Relaxed structures: TaOsSb

Films of TaOsSb with (110) faces were cut to different thicknesses. Each has the bulk's composition, and bare surfaces. Indices refer to the conventional cell of the ordered crystal (F-43m). The in-plane lattice was held at the bulk's, and all atoms relaxed.

TaOsSb (F-43m), relaxed in r2SCAN:
{"group": "F-43m", "cell": {"a": 6.193}, "sites": [["Os", "4c", 0.25, 0.25, 0.25], ["Sb", "4b", 0, 0, 0.5], ["Ta", "4a", 0, 0, 0]]}

TaOsSb (F-43m), relaxed in PBEsol:
{"group": "F-43m", "cell": {"a": 6.166}, "sites": [["Os", "4c", 0.25, 0.25, 0.25], ["Sb", "4b", 0, 0, 0.5], ["Ta", "4a", 0, 0, 0]]}

The (110) surface of TaOsSb (F-43m), 6.5 Å film, relaxed in r2SCAN:
9
Lattice="6.1934 0 0 0 4.3794 0 0 0 17.3601" pbc="T T F"
Sb 0.122 2.19 6.275
Os 4.604 0 6.633
Ta 3.096 2.19 6.609
Sb 3.017 0 8.68
Ta 6.087 0 8.68
Os 1.573 2.19 8.68
Os 4.604 0 10.727
Ta 3.096 2.19 10.751
Sb 0.122 2.19 11.085

The (110) surface of TaOsSb (F-43m), 6.5 Å film, relaxed in PBEsol:
9
Lattice="6.1661 0 0 0 4.3601 0 0 0 17.3601" pbc="T T F"
Sb 0.119 2.18 6.286
Os 4.585 0 6.641
Ta 3.088 2.18 6.615
Sb 2.998 0 8.68
Ta 6.066 0 8.68
Os 1.558 2.18 8.68
Os 4.585 0 10.719
Ta 3.088 2.18 10.745
Sb 0.119 2.18 11.074

The (110) surface of TaOsSb (F-43m), 8.7 Å film, relaxed in r2SCAN:
12
Lattice="6.1934 0 0 0 4.3794 0 0 0 19.5401" pbc="T T F"
Sb 0.153 2.19 6.242
Os 4.606 0 6.64
Ta 3.119 2.19 6.637
Ta 6.124 0 8.608
Sb 3.035 0 8.733
Os 1.542 2.19 8.66
Sb 6.132 2.19 10.807
Os 4.639 0 10.88
Ta 3.027 2.19 10.932
Ta 0.022 0 12.903
Os 1.51 2.19 12.9
Sb 3.25 0 13.298

The (110) surface of TaOsSb (F-43m), 8.7 Å film, relaxed in PBEsol:
12
Lattice="6.1661 0 0 0 4.3601 0 0 0 19.5401" pbc="T T F"
Sb 0.142 2.18 6.265
Ta 3.112 2.18 6.646
Os 4.583 0 6.654
Ta 6.106 0 8.615
Sb 3.023 0 8.745
Os 1.533 2.18 8.659
Sb 6.106 2.18 10.796
Os 4.616 0 10.881
Ta 3.023 2.18 10.925
Ta 0.029 0 12.894
Os 1.5 2.18 12.886
Sb 3.225 0 13.276

The (110) surface of TaOsSb (F-43m), 10.9 Å film, relaxed in r2SCAN:
15
Lattice="6.1934 0 0 0 4.3794 0 0 0 21.7202" pbc="T T F"
Sb 0.153 2.19 6.245
Os 4.616 0 6.628
Ta 3.115 2.19 6.62
Ta 6.133 0 8.614
Sb 3.045 0 8.71
Os 1.558 2.19 8.663
Os 4.618 0 10.86
Ta 3.072 2.19 10.86
Sb 6.169 2.19 10.86
Sb 3.045 0 13.011
Ta 6.133 0 13.106
Os 1.558 2.19 13.057
Os 4.616 0 15.092
Ta 3.115 2.19 15.1
Sb 0.153 2.19 15.475

The (110) surface of TaOsSb (F-43m), 10.9 Å film, relaxed in PBEsol:
15
Lattice="6.1661 0 0 0 4.3601 0 0 0 21.7202" pbc="T T F"
Sb 0.147 2.18 6.268
Os 4.594 0 6.646
Ta 3.108 2.18 6.636
Ta 6.11 0 8.625
Sb 3.03 0 8.722
Os 1.547 2.18 8.669
Os 4.597 0 10.86
Ta 3.059 2.18 10.86
Sb 6.144 2.18 10.86
Sb 3.03 0 12.998
Ta 6.11 0 13.095
Os 1.547 2.18 13.051
Os 4.594 0 15.074
Ta 3.108 2.18 15.084
Sb 0.147 2.18 15.452

The (110) surface of TaOsSb (F-43m), 13.1 Å film, relaxed in r2SCAN:
18
Lattice="6.1934 0 0 0 4.3794 0 0 0 23.9002" pbc="T T F"
Sb 0.157 2.19 6.238
Os 4.619 0 6.625
Ta 3.119 2.19 6.618
Ta 6.134 0 8.608
Sb 3.049 0 8.712
Os 1.559 2.19 8.657
Sb 6.172 2.19 10.839
Os 4.625 0 10.867
Ta 3.081 2.19 10.868
Ta 6.177 0 13.032
Os 1.528 2.19 13.033
Sb 3.076 0 13.061
Os 4.656 0 15.243
Sb 6.146 2.19 15.189
Ta 3.037 2.19 15.293
Ta 0.023 0 17.282
Os 1.522 2.19 17.275
Sb 3.254 0 17.662

The (110) surface of TaOsSb (F-43m), 13.1 Å film, relaxed in PBEsol:
18
Lattice="6.1661 0 0 0 4.3601 0 0 0 23.9002" pbc="T T F"
Sb 0.148 2.18 6.266
Os 4.598 0 6.648
Ta 3.111 2.18 6.636
Ta 6.111 0 8.623
Sb 3.035 0 8.73
Os 1.549 2.18 8.667
Sb 6.146 2.18 10.842
Os 4.606 0 10.874
Ta 3.069 2.18 10.873
Ta 6.152 0 13.028
Os 1.523 2.18 13.026
Sb 3.063 0 13.058
Os 4.632 0 15.233
Sb 6.118 2.18 15.17
Ta 3.028 2.18 15.277
Ta 0.028 0 17.264
Os 1.515 2.18 17.252
Sb 3.231 0 17.634
